Relaxed structures: Hg

The crystal structure of Hg was changed from P6/mmm to I-42d, fcc or P-1. The composition was held, and the atoms and the lattice relaxed within each structure's symmetry.

Hg (P6/mmm), unstable to distortion according to a learned potential, relaxed in PBE (GPAW) (doubtful):
{"group": "P6/mmm", "cell": {"a": 5.535, "c": 3.253}, "sites": [["Hg", "1a", 0, 0, 0], ["Hg", "2d", "1/3", "2/3", 0.5]]}

Hg (P6/mmm), unstable to distortion according to a learned potential, relaxed in optB88-vdW (CP2K):
{"group": "P6/mmm", "cell": {"a": 5.571, "c": 3.283}, "sites": [["Hg", "1a", 0, 0, 0], ["Hg", "2d", "1/3", "2/3", 0.5]]}

Hg (I4/mmm), relaxed in PBE (GPAW) (doubtful):
{"group": "I4/mmm", "cell": {"a": 3.897, "c": 3.775}, "sites": [["Hg", "2a", 0, 0, 0]]}

Hg (I4/mmm), relaxed in optB88-vdW (CP2K):
{"group": "I4/mmm", "cell": {"a": 3.92, "c": 3.764}, "sites": [["Hg", "2a", 0, 0, 0]]}

Hg (Fm-3m), relaxed in PBE (GPAW) (doubtful):
{"group": "Fm-3m", "cell": {"a": 4.989}, "sites": [["Hg", "4a", 0, 0, 0]]}

Hg (Fm-3m), relaxed in optB88-vdW (CP2K):
{"group": "Fm-3m", "cell": {"a": 4.964}, "sites": [["Hg", "4a", 0, 0, 0]]}

Hg (C2/m), relaxed in PBE (GPAW) (doubtful):
{"group": "C2/m", "cell": {"a": 6.187, "b": 3.536, "c": 8.587, "beta": 104.2}, "sites": [["Hg", "2a", 0, 0, 0], ["Hg", "4i", 0.2197, 0, 0.664]]}

Hg (C2/m), relaxed in optB88-vdW (CP2K):
{"group": "C2/m", "cell": {"a": 6.142, "b": 3.536, "c": 8.626, "beta": 103.78}, "sites": [["Hg", "2a", 0, 0, 0], ["Hg", "4i", 0.2199, 0, 0.6647]]}
